Relaxed structures: Si3N4

In Si3N4, one Si atom in 12 was replaced by Cr, Zn or Se. All runs used one cell of 28 atoms, in which the atoms and the lattice relaxed.

Si3N4 (P63/m), relaxed in BEEF-vdW (VASP):
{"group": "P6_3/m", "cell": {"a": 7.644, "c": 2.922}, "sites": [["N", "2d", "1/3", "2/3", 0.75], ["N", "6h", 0.0312, 0.7011, 0.25], ["Si", "6h", 0.1753, 0.7693, 0.75]]}

Cr substituting for Si in Si3N4 (P63/m), 1 in 12, spin-polarized, relaxed in r2SCAN (VASP):
28
Lattice="0 0 5.8531 7.623 0.0247 0 -3.7901 6.6232 0" pbc="T T T"
N 1.464 6.479 0.65
Si 2.447 1.172 0.727
Si 5.423 1.562 0.717
N 1.028 2.181 0.731
N 3.825 2.223 0.727
Si 3.618 3.943 0.721
N -2.436 4.672 0.72
N 2.433 0.211 2.195
N 6.247 1.971 2.195
Si 0.209 2.644 2.195
N -0.081 4.349 2.195
N 2.842 4.405 2.195
Si -1.632 5.111 2.195
Cr 1.341 5.478 2.195
Si 2.447 1.172 3.662
Si 5.423 1.562 3.673
N 1.028 2.181 3.659
N 3.825 2.223 3.663
Si 3.618 3.943 3.668
N -2.436 4.672 3.67
N 1.464 6.479 3.74
N 2.41 0.22 5.121
N 6.253 2.068 5.121
Si 0.23 2.709 5.121
N 0.026 4.434 5.121
N 2.798 4.418 5.121
Si -1.574 5.114 5.121
Si 1.421 5.472 5.121

Cr substituting for Si in Si3N4 (P63/m), 1 in 12, spin-polarized, relaxed in PBEsol (VASP):
28
Lattice="0 0 5.8616 7.6381 0.0291 0 -3.7938 6.6339 0" pbc="T T T"
Si 2.464 1.167 0.728
Si 5.441 1.575 0.72
N 1.043 2.183 0.732
N 3.835 2.231 0.731
Si 3.612 3.953 0.725
N -2.448 4.674 0.723
N 1.47 6.494 0.661
N 2.445 0.204 2.198
N 6.271 1.989 2.198
Si 0.226 2.654 2.198
N -0.067 4.366 2.198
N 2.823 4.429 2.198
Si -1.635 5.111 2.198
Cr 1.33 5.5 2.198
Si 2.464 1.167 3.668
Si 5.441 1.575 3.677
N 1.043 2.183 3.664
N 3.835 2.231 3.666
Si 3.612 3.953 3.671
N -2.448 4.674 3.674
N 1.47 6.494 3.735
N 2.422 0.212 5.129
N 6.274 2.079 5.129
Si 0.244 2.714 5.129
N 0.026 4.441 5.129
N 2.794 4.427 5.129
Si -1.581 5.112 5.129
Si 1.418 5.491 5.129

Cr substituting for Si in Si3N4 (P63/m), 1 in 12, spin-polarized, relaxed in BEEF-vdW (VASP):
28
Lattice="0 0 5.8881 7.6639 0.0252 0 -3.8101 6.6568 0" pbc="T T T"
Si 2.459 1.179 0.732
Si 5.453 1.568 0.721
N 1.031 2.192 0.736
N 3.845 2.234 0.731
Si 3.639 3.963 0.726
N -2.449 4.697 0.724
N 1.475 6.51 0.656
N 2.443 0.214 2.208
N 6.281 1.979 2.208
Si 0.208 2.657 2.208
N -0.079 4.374 2.208
N 2.859 4.431 2.208
Si -1.642 5.138 2.208
Cr 1.348 5.503 2.208
Si 2.459 1.179 3.684
Si 5.453 1.568 3.695
N 1.031 2.192 3.68
N 3.845 2.234 3.685
Si 3.639 3.963 3.69
N -2.449 4.697 3.692
N 1.475 6.51 3.76
N 2.42 0.223 5.152
N 6.287 2.078 5.152
Si 0.231 2.723 5.152
N 2.816 4.442 5.152
N 0.027 4.458 5.152
Si -1.582 5.141 5.152
Si 1.431 5.502 5.152

Zn substituting for Si in Si3N4 (P63/m), 1 in 12, spin-polarized, relaxed in r2SCAN (VASP):
28
Lattice="0 0 5.8653 7.6429 0.0415 0 -3.7853 6.6638 0" pbc="T T T"
N 1.479 6.543 0.611
Si 2.449 1.205 0.73
Si 5.447 1.545 0.703
N 1.026 2.229 0.733
N 3.847 2.234 0.706
Si 3.665 3.961 0.718
N -2.422 4.719 0.709
N 2.384 0.245 2.2
N 6.258 1.944 2.2
Si 0.178 2.632 2.2
N -0.138 4.344 2.2
N 2.936 4.338 2.2
Si -1.662 5.181 2.2
Zn 1.405 5.522 2.2
Si 2.449 1.205 3.669
Si 5.447 1.545 3.696
N 1.026 2.229 3.666
N 3.847 2.234 3.693
Si 3.665 3.961 3.681
N -2.422 4.719 3.69
N 1.479 6.543 3.788
N 2.38 0.252 5.132
N 6.272 2.133 5.132
Si 0.222 2.754 5.132
N 2.835 4.441 5.132
N 0.045 4.493 5.132
Si -1.561 5.184 5.132
Si 1.475 5.539 5.132

Zn substituting for Si in Si3N4 (P63/m), 1 in 12, spin-polarized, relaxed in PBEsol (VASP) (doubtful):
28
Lattice="0 0 5.8584 7.6742 0.0221 0 -3.8178 6.6876 0" pbc="T T T"
N 1.46 6.571 0.614
Si 2.456 1.182 0.73
Si 5.466 1.561 0.702
N 1.04 2.22 0.731
N 3.853 2.23 0.7
Si 3.652 3.965 0.724
N -2.455 4.718 0.71
N 2.4 0.219 2.197
N 6.289 1.949 2.197
Si 0.194 2.68 2.197
N -0.134 4.359 2.197
N 2.909 4.354 2.197
Si -1.649 5.159 2.197
Zn 1.37 5.528 2.197
Si 2.456 1.182 3.664
Si 5.466 1.561 3.692
N 1.04 2.22 3.663
N 3.853 2.23 3.693
Si 3.652 3.965 3.67
N -2.455 4.718 3.684
N 1.46 6.571 3.78
N 2.396 0.225 5.126
N 6.3 2.143 5.126
Si 0.24 2.758 5.126
N 2.817 4.444 5.126
N 0.037 4.504 5.126
Si -1.589 5.176 5.126
Si 1.467 5.548 5.126

Zn substituting for Si in Si3N4 (P63/m), 1 in 12, spin-polarized, relaxed in BEEF-vdW (VASP):
28
Lattice="0 0 5.9025 7.6926 0.0358 0 -3.815 6.7043 0" pbc="T T T"
N 1.488 6.587 0.608
Si 2.458 1.205 0.736
Si 5.481 1.556 0.706
N 1.028 2.234 0.737
N 3.869 2.242 0.707
Si 3.685 3.984 0.727
N -2.444 4.749 0.712
N 2.401 0.24 2.213
N 6.296 1.947 2.213
Si 0.174 2.665 2.213
N -0.152 4.36 2.213
N 2.958 4.353 2.213
Si -1.662 5.196 2.213
Zn 1.401 5.548 2.213
Si 2.458 1.205 3.691
Si 5.481 1.556 3.721
N 1.028 2.234 3.689
N 3.869 2.242 3.72
Si 3.685 3.984 3.7
N -2.444 4.749 3.715
N 1.488 6.587 3.819
N 2.396 0.25 5.165
N 6.311 2.15 5.165
Si 0.226 2.77 5.165
N 0.047 4.522 5.165
N 2.851 4.465 5.165
Si -1.576 5.211 5.165
Si 1.485 5.572 5.165

Se substituting for Si in Si3N4 (P63/m), 1 in 12, relaxed in r2SCAN (VASP):
28
Lattice="0 0 5.9028 7.5622 0.1165 0 -3.6803 6.6339 0" pbc="T T T"
N 1.815 6.592 0.554
Si 2.447 1.196 0.734
Si 5.457 1.66 0.7
N 1.044 2.211 0.735
Si 3.59 3.978 0.726
N -2.452 4.722 0.722
N 3.828 2.256 0.753
N 2.417 0.214 2.214
N 6.221 2.011 2.214
Si 0.216 2.629 2.214
N -0.149 4.268 2.214
N 2.751 4.442 2.214
Si -1.626 5.112 2.214
Se 1.306 5.66 2.214
Si 2.447 1.196 3.693
Si 5.457 1.66 3.727
N 1.044 2.211 3.692
N 3.828 2.256 3.674
Si 3.59 3.978 3.701
N -2.452 4.722 3.705
N 1.815 6.592 3.873
N 2.41 0.249 5.165
N 6.227 2.292 5.165
Si 0.286 2.797 5.165
N 2.769 4.357 5.165
N 0.088 4.541 5.165
Si -1.555 5.155 5.165
Si 1.526 5.548 5.165

Se substituting for Si in Si3N4 (P63/m), 1 in 12, relaxed in PBEsol (VASP):
28
Lattice="0 0 5.9109 7.5855 0.1165 0 -3.6919 6.654 0" pbc="T T T"
N 1.8 6.623 0.559
Si 2.47 1.191 0.734
Si 5.476 1.678 0.701
N 1.058 2.207 0.736
Si 3.589 3.992 0.73
N -2.467 4.734 0.723
N 3.841 2.267 0.752
N 2.452 0.202 2.217
N 6.247 2.025 2.217
Si 0.231 2.635 2.217
N -0.146 4.281 2.217
N 2.751 4.45 2.217
Si -1.634 5.116 2.217
Se 1.291 5.68 2.217
Si 2.47 1.191 3.699
Si 5.476 1.678 3.733
N 1.058 2.207 3.697
N 3.841 2.267 3.681
Si 3.589 3.992 3.703
N -2.467 4.734 3.71
N 1.8 6.623 3.874
N 2.429 0.238 5.172
N 6.254 2.312 5.172
Si 0.303 2.804 5.172
N 2.762 4.375 5.172
N 0.086 4.55 5.172
Si -1.562 5.157 5.172
Si 1.514 5.575 5.172

Se substituting for Si in Si3N4 (P63/m), 1 in 12, relaxed in BEEF-vdW (VASP):
28
Lattice="0 0 5.9374 7.6199 0.1125 0 -3.7125 6.6818 0" pbc="T T T"
N 1.784 6.645 0.555
Si 2.47 1.206 0.738
Si 5.492 1.671 0.704
N 1.051 2.22 0.741
N 3.857 2.276 0.75
Si 3.624 4.007 0.726
N -2.469 4.763 0.724
N 2.456 0.214 2.227
N 6.267 2.011 2.227
Si 0.212 2.641 2.227
N -0.167 4.286 2.227
N 2.8 4.454 2.227
Si -1.64 5.147 2.227
Se 1.32 5.676 2.227
Si 2.47 1.206 3.715
Si 5.492 1.671 3.749
N 1.051 2.22 3.712
N 3.857 2.276 3.703
Si 3.624 4.007 3.727
N -2.469 4.763 3.729
N 1.784 6.645 3.898
N 2.432 0.252 5.195
N 6.277 2.299 5.195
Si 0.287 2.81 5.195
N 2.792 4.404 5.195
N 0.086 4.566 5.195
Si -1.564 5.195 5.195
Si 1.524 5.589 5.195
